Relaxed structures: Hf3Zr2N5

One point defect at a time was put into Hf3Zr2N5: Hf-on-Zr antisite (site 1 of 2); Zr vacancy (site 2 of 2); Hf vacancy (site 2 of 3). The perfect cell has 30 atoms. Its lattice was held, and the atoms relaxed.

Hf3Zr2N5 (Cm), relaxed in PBEsol:
{"group": "Cm", "cell": {"a": 5.988, "b": 3.46, "c": 14.244, "beta": 97.97}, "sites": [["Hf", "2a", 0.1, 0.5, 0.8002], ["Hf", "2a", 0.2005, 0, 0.6016], ["Hf", "2a", 0.4993, 0.5, 0.9984], ["N", "2a", 0.0488, 0, 0.1463], ["N", "2a", 0.1499, 0.5, 0.9495], ["N", "2a", 0.2504, 0, 0.751], ["N", "2a", 0.3514, 0.5, 0.5537], ["N", "2a", 0.4499, 0, 0.3495], ["Zr", "2a", 0.3004, 0.5, 0.4012], ["Zr", "2a", 0.3994, 0, 0.1987]]}

A neutral Hf-on-Zr antisite (site 1 of 2) in Hf3Zr2N5 (Cm), 30-atom cell, relaxed in PBEsol:
30
Lattice="-5.1856 2.9939 -0.0047 0.0022 5.9916 -0.0023 1.719 -0.9925 -14.105" pbc="T T T"
N -3.471 2.004 -12.044
N -0.007 1.995 -12.042
N -1.729 5 -12.044
Zr -1.745 1.007 -11.299
Zr -3.457 4.003 -11.301
Zr -0.007 3.99 -11.298
N -1.708 0.986 -9.163
N -3.488 3.982 -9.165
N -0.004 4.028 -9.163
Zr -1.734 2.998 -8.455
Zr -3.461 5.994 -8.457
Hf -0.005 0.003 -8.437
N -0.003 0.002 -6.321
N -1.731 2.998 -6.304
N -3.46 5.992 -6.306
Hf -3.46 1.998 -5.629
Hf -0.004 2 -5.626
Hf -1.732 4.995 -5.629
N -3.462 1.999 -3.52
N -0.001 1.996 -3.518
N -1.727 4.994 -3.52
Hf -1.732 1 -2.824
Hf -3.457 3.995 -2.824
Hf -0.001 3.994 -2.822
N -1.728 0.998 -0.716
N -3.457 3.994 -0.715
N 0.001 3.994 -0.713
Hf -0.001 0.001 -0.022
Hf -1.729 2.994 -0.024
Hf -3.455 5.992 -0.027

A neutral Zr vacancy (site 2 of 2) in Hf3Zr2N5 (Cm), 30-atom cell, relaxed in PBEsol:
29
Lattice="-5.1856 2.9939 -0.0047 0.0022 5.9916 -0.0023 1.719 -0.9925 -14.105" pbc="T T T"
N -3.677 2.123 -12.134
N 0.199 2.127 -12.128
N -1.741 4.756 -12.131
Zr -3.469 3.998 -11.364
Zr -0.01 4.003 -11.361
N -3.459 3.997 -9.219
N -0.003 3.995 -9.216
N -1.726 0.996 -8.951
Zr -0.008 0.005 -8.407
Zr -1.732 2.978 -8.414
Zr -3.442 6.003 -8.416
N 0.009 -0.005 -6.276
N -1.728 3.011 -6.28
N -3.47 5.983 -6.282
Hf -3.448 1.991 -5.614
Hf -0.01 1.993 -5.605
Hf -1.729 5.004 -5.607
N -3.46 1.998 -3.508
N -0.002 2.002 -3.507
N -1.732 4.992 -3.51
Hf -1.733 1.001 -2.82
Hf -3.461 3.992 -2.821
Hf 0 3.999 -2.819
N -1.764 1.018 -0.711
N -3.459 3.96 -0.711
N 0.029 4.013 -0.709
Hf -0.038 0.022 -0.034
Hf -1.696 3.016 -0.032
Hf -3.458 5.952 -0.034

A neutral Hf vacancy (site 2 of 3) in Hf3Zr2N5 (Cm), 30-atom cell, relaxed in PBEsol:
29
Lattice="-5.1856 2.9939 -0.0047 0.0022 5.9916 -0.0023 1.719 -0.9925 -14.105" pbc="T T T"
Hf 1.711 -0.988 -14.089
Hf -0.008 1.975 -14.095
Hf -1.712 5.011 -14.097
N -3.452 1.993 -12.021
N -0.004 2.015 -12.021
N -1.745 4.987 -12.024
Zr -1.725 0.996 -11.293
Zr -3.47 3.992 -11.289
Zr -0.005 4.006 -11.287
N -1.735 1.002 -9.166
N -3.464 3.999 -9.173
N -0.007 3.998 -9.171
Zr -0.009 0.005 -8.442
Zr -1.736 2.997 -8.447
Zr -3.461 5.996 -8.45
N -0.042 0.024 -6.286
N -1.734 2.96 -6.288
N -3.428 6.013 -6.29
Hf -3.5 2.02 -5.631
Hf 0.031 2.022 -5.625
Hf -1.733 4.954 -5.627
N -3.682 2.126 -3.612
N 0.216 2.13 -3.607
N -1.734 4.739 -3.61
Hf -3.463 3.995 -2.877
Hf -0.004 3.999 -2.875
N -3.453 3.994 -0.754
N 0.002 3.991 -0.752
N -1.72 0.993 -0.52
